Relaxed structures: Ca2Ga2O5

In Ca2Ga2O5, one Ca atom in 8 was replaced by Cu or Sb. All runs used one cell of 36 atoms, in which the atoms and the lattice relaxed.

Ca2Ga2O5 (Ima2), relaxed in r2SCAN+D3(BJ):
{"group": "Ima2", "cell": {"a": 14.534, "b": 5.554, "c": 5.331}, "sites": [["Ca", "8c", 0.1071, 0.0274, 0.9966], ["Ga", "4a", 0, 0, 0.485], ["Ga", "4b", 0.25, 0.5704, 0.0322], ["O", "4b", 0.25, 0.623, 0.3831], ["O", "8c", 0.0145, 0.7456, 0.2368], ["O", "8c", 0.1411, 0.0705, 0.4541]]}

Cu substituting for Ca in Ca2Ga2O5 (Ima2), 1 in 8, spin-polarized, relaxed in r2SCAN:
36
Lattice="0.0735 5.5328 5.3613 0.0277 -5.5511 5.3802 7.188 2.8051 -2.622" pbc="T T T"
O 5.097 2.506 -0.281
Ca 1.553 0.15 -0.097
Ca 5.617 0.239 0.023
O 6.964 4.178 1.271
O 3.615 -2.063 2.112
O 3.646 3.447 2.067
O 2.044 0.377 2.292
O 5.227 5.932 2.537
Ga 0.1 0.009 2.594
Ca 1.59 2.577 2.65
Ga 7.238 5.543 2.614
O 5.175 0.421 2.704
Ca 5.797 2.644 2.68
Ga 3.657 5.108 2.92
Ga 3.548 -0.353 2.964
O 0.079 -1.446 3.837
O 0.294 4.087 3.88
O 7.049 -1.257 4.027
O 7.223 4.158 3.959
O 3.687 4.751 4.783
O 3.341 -0.555 4.87
O 2.036 -3.188 5.065
O 2.163 2.183 5.171
O 5.314 2.339 5.15
Ga 0.087 -2.749 5.266
Ca 5.606 0.083 5.398
Ga 3.527 -2.307 5.574
Ga 3.715 3.082 5.609
Cu 1.655 0.335 5.71
O 0.564 -1.242 6.483
O 0.277 4.135 6.561
O 6.979 4.137 6.681
Ga 0.101 -0.043 7.99
Ca 1.62 2.617 8.03
O 2.116 0.41 8.079
Ca 5.742 2.657 8.135

Cu substituting for Ca in Ca2Ga2O5 (Ima2), 1 in 8, spin-polarized, relaxed in PBEsol:
36
Lattice="0.0778 5.5372 5.3586 0.027 -5.565 5.3874 7.1484 2.8155 -2.6228" pbc="T T T"
O 5.075 2.496 -0.289
Ca 1.544 0.154 -0.101
Ca 5.574 0.25 0.062
O 6.907 4.182 1.276
O 3.593 -2.078 2.122
O 3.634 3.444 2.072
O 2.033 0.393 2.271
O 5.197 5.961 2.513
Ga 0.095 0.005 2.599
O 5.143 0.444 2.649
Ca 1.583 2.572 2.648
Ga 7.209 5.553 2.617
Ca 5.781 2.647 2.687
Ga 3.642 5.111 2.92
Ga 3.53 -0.353 2.958
O 0.091 -1.461 3.834
O 0.304 4.079 3.872
O 6.985 -1.238 4.046
O 7.193 4.167 3.967
O 3.676 4.762 4.792
O 3.333 -0.551 4.871
O 2.025 -3.21 5.062
O 5.289 2.32 5.122
O 2.15 2.176 5.151
Ga 0.081 -2.758 5.275
Ca 5.57 0.085 5.439
Ga 3.508 -2.31 5.58
Ga 3.701 3.083 5.608
Cu 1.656 0.335 5.716
O 0.588 -1.24 6.481
O 0.29 4.144 6.556
O 6.923 4.129 6.694
Ga 0.107 -0.055 7.997
Ca 1.615 2.608 8.039
O 2.103 0.417 8.11
Ca 5.71 2.65 8.155

Cu substituting for Ca in Ca2Ga2O5 (Ima2), 1 in 8, spin-polarized, relaxed in r2SCAN+D3(BJ):
36
Lattice="0.0734 5.516 5.3408 0.0274 -5.5366 5.3621 7.1609 2.798 -2.6132" pbc="T T T"
O 5.084 2.497 -0.278
Ca 1.546 0.149 -0.096
Ca 5.594 0.235 0.03
O 6.936 4.167 1.267
O 3.602 -2.06 2.108
O 3.634 3.434 2.063
O 2.037 0.378 2.279
O 5.206 5.92 2.521
Ga 0.095 0.008 2.584
Ca 1.584 2.569 2.641
Ga 7.213 5.527 2.604
O 5.157 0.422 2.688
Ca 5.773 2.638 2.671
Ga 3.643 5.095 2.908
Ga 3.535 -0.352 2.954
O 0.086 -1.438 3.828
O 0.295 4.079 3.867
O 7.189 4.145 3.945
O 7.018 -1.255 4.012
O 3.673 4.739 4.767
O 3.33 -0.553 4.855
O 2.031 -3.184 5.044
O 2.152 2.173 5.145
O 5.293 2.329 5.126
Ga 0.085 -2.742 5.248
Ca 5.584 0.082 5.381
Ga 3.516 -2.304 5.556
Ga 3.699 3.07 5.588
Cu 1.648 0.329 5.686
O 0.567 -1.244 6.463
O 0.281 4.119 6.539
O 6.948 4.126 6.656
Ga 0.101 -0.044 7.96
O 2.107 0.411 8.045
Ca 1.613 2.611 8.001
Ca 5.721 2.647 8.103

Sb substituting for Ca in Ca2Ga2O5 (Ima2), 1 in 8, relaxed in r2SCAN:
36
Lattice="-0.0221 5.6153 5.4292 -0.0104 -5.5431 5.3539 7.4784 2.7638 -2.6989" pbc="T T T"
O 5.302 2.398 -0.189
Ca 1.573 0.14 -0.023
Ca 5.81 0.213 0.027
O 7.262 4.216 1.242
O 3.719 -2.09 2.033
O 3.711 3.481 2.062
O 2.089 0.389 2.376
O 5.346 0.371 2.43
Ca 5.881 2.594 2.516
Ga 0.126 0.019 2.647
Ga 7.346 5.65 2.602
O 5.421 5.97 2.551
Ca 1.591 2.662 2.696
Ca 5.792 -2.868 2.823
Ga 3.709 -0.356 2.828
Ga 3.806 5.167 2.885
O 0.066 -1.412 3.906
O 7.269 -1.386 3.919
O 0.267 4.25 4.001
O 3.848 -0.712 4.667
O 3.672 4.908 4.761
O 2.038 -3.136 5.1
O 5.316 2.415 5.085
Ca 5.866 0.098 5.248
O 2.122 2.377 5.225
Ga 0.017 -2.754 5.289
Ga 7.185 2.769 5.374
Ga 3.664 -2.373 5.519
Ga 3.744 3.215 5.601
Sb 1.657 0.391 5.714
O -0.016 1.346 6.606
O 7.209 4.193 6.627
O 0.141 -1.401 6.712
O 0.159 4.178 6.706
O 2.307 0.572 7.672
Ca 1.55 2.758 8.135

Sb substituting for Ca in Ca2Ga2O5 (Ima2), 1 in 8, relaxed in PBEsol:
36
Lattice="-0.0143 5.6187 5.4245 -0.0066 -5.5525 5.3556 7.4185 2.7711 -2.692" pbc="T T T"
O 5.281 2.403 -0.209
Ca 1.57 0.141 -0.005
Ca 5.766 0.222 0.055
O 7.198 4.218 1.255
O 3.692 -2.1 2.051
O 3.691 3.47 2.074
O 2.073 0.41 2.369
O 5.306 0.392 2.433
O 5.373 6.01 2.489
Ga 0.1 0.018 2.645
Ca 5.836 2.597 2.553
Ga 7.302 5.656 2.611
Ca 1.589 2.659 2.718
Ca 5.757 -2.879 2.818
Ga 3.678 -0.358 2.842
Ga 3.779 5.178 2.876
O 0.083 -1.411 3.917
O 7.2 -1.38 3.932
O 7.373 4.119 3.914
O 0.301 4.26 4.005
O 3.794 -0.68 4.707
O 3.666 4.927 4.765
O 2.039 -3.166 5.069
O 5.285 2.392 5.07
O 2.108 2.375 5.201
Ga 0.024 -2.765 5.295
Ca 5.824 0.108 5.277
Ga 7.158 2.775 5.381
Ga 3.645 -2.378 5.526
Ga 3.725 3.219 5.6
Sb 1.63 0.354 5.674
O 7.146 4.199 6.638
O 0.185 -1.406 6.712
O 0.171 4.172 6.711
O 2.274 0.558 7.654
Ca 1.544 2.734 8.122

Sb substituting for Ca in Ca2Ga2O5 (Ima2), 1 in 8, relaxed in r2SCAN+D3(BJ):
36
Lattice="-0.021 5.5918 5.4043 -0.0074 -5.534 5.3439 7.4257 2.758 -2.6912" pbc="T T T"
O 5.293 2.393 -0.189
Ca 1.566 0.141 -0.022
Ca 5.779 0.201 0.015
O 7.205 4.198 1.238
O 3.698 -2.093 2.03
O 3.689 3.462 2.056
O 2.074 0.386 2.368
O 5.319 0.37 2.418
Ca 5.841 2.59 2.519
O 5.379 5.953 2.528
Ga 0.101 0.015 2.636
Ga 7.309 5.626 2.59
Ca 1.58 2.644 2.674
Ca 5.762 -2.866 2.802
Ga 3.688 -0.359 2.819
Ga 3.769 5.152 2.872
O 0.08 -1.414 3.896
O 7.219 -1.378 3.915
O 7.395 4.099 3.894
O 0.262 4.231 3.98
O 3.827 -0.721 4.652
O 3.651 4.89 4.747
O 2.033 -3.138 5.088
O 5.284 2.399 5.061
O 2.087 2.373 5.209
Ga 0.007 -2.753 5.273
Ca 5.826 0.101 5.252
Ga 7.156 2.757 5.352
Ga 3.654 -2.378 5.506
Ga 3.715 3.195 5.576
Sb 1.646 0.366 5.688
O 7.153 4.169 6.61
O 0.158 -1.395 6.685
O 0.163 4.16 6.677
O 2.249 0.541 7.676
Ca 1.548 2.744 8.107
